Computed properties of ReCu4In (F-43m)

This crystal was modelled from MnCu4In (F-43m) by replacing Mn by Re.

Method
PBEsol: plane-wave DFT (our DFT code), gave the structure
HSE06: hybrid DFT (our DFT code), relaxed for itself
PET-OMat-S: machine-learned potential, relaxed for itself
LDA: plane-wave DFT (GPAW), relaxed for itself

Computing times, on virtual CPUs of a shared AMD EPYC server
Method | k-points | One run
PBEsol (our DFT code) | 9×9×9 | 21 s on 1 CPU
LDA (GPAW) | 9×9×9 | not given
r2SCAN (our DFT code) | 9×9×9 | 18 s on 1 CPU
HSE06 (our DFT code) | 9×9×9 | 47 s on 8 CPUs
PET-OMat-S | n/a | under 1 s on 1 CPU
One run is the wall time to compute the 6-atom cell from scratch, at fixed geometry with those k-points, plus any analysis of its bands, orbitals and charges, which differs between methods.

Properties
Property | PBEsol | HSE06 | PET-OMat-S | LDA
Formation energy (eV/atom) | 0.347 | 0.425 | 0.363 | n/a
Volume per atom (Å³) | 13.11 | 13.51 | 13.66 | 12.71
Bulk modulus (GPa) | 183 | 160 | 156 | n/a
Shear modulus (GPa) | 57 | 48 | 46 | n/a
Debye temperature from elasticity (K) | 314 | 290 | 283 | n/a
Highest TO phonon at Γ (cm⁻¹) | 364 | 345 | 345 | n/a

It has no band gap in PBEsol. It has none in HSE06 either.

Stability
At 0 K, PBEsol finds no imaginary vibration at the zone centre. In PBEsol it is unstable against its elements.

Structure
The crystal is cubic (F-43m). Its primitive cell in POSCAR format:
ReCu4In
1.0
-2.4047 3.4008 2.4047
0 0 4.8094
2.4047 3.4008 2.4047
Re Cu In
1 4 1
Direct
0 0 0
0.3744 0.8767 0.3744
0.3744 0.3744 0.8767
0.3744 0.3744 0.3744
0.8767 0.3744 0.3744
0.75 0.75 0.75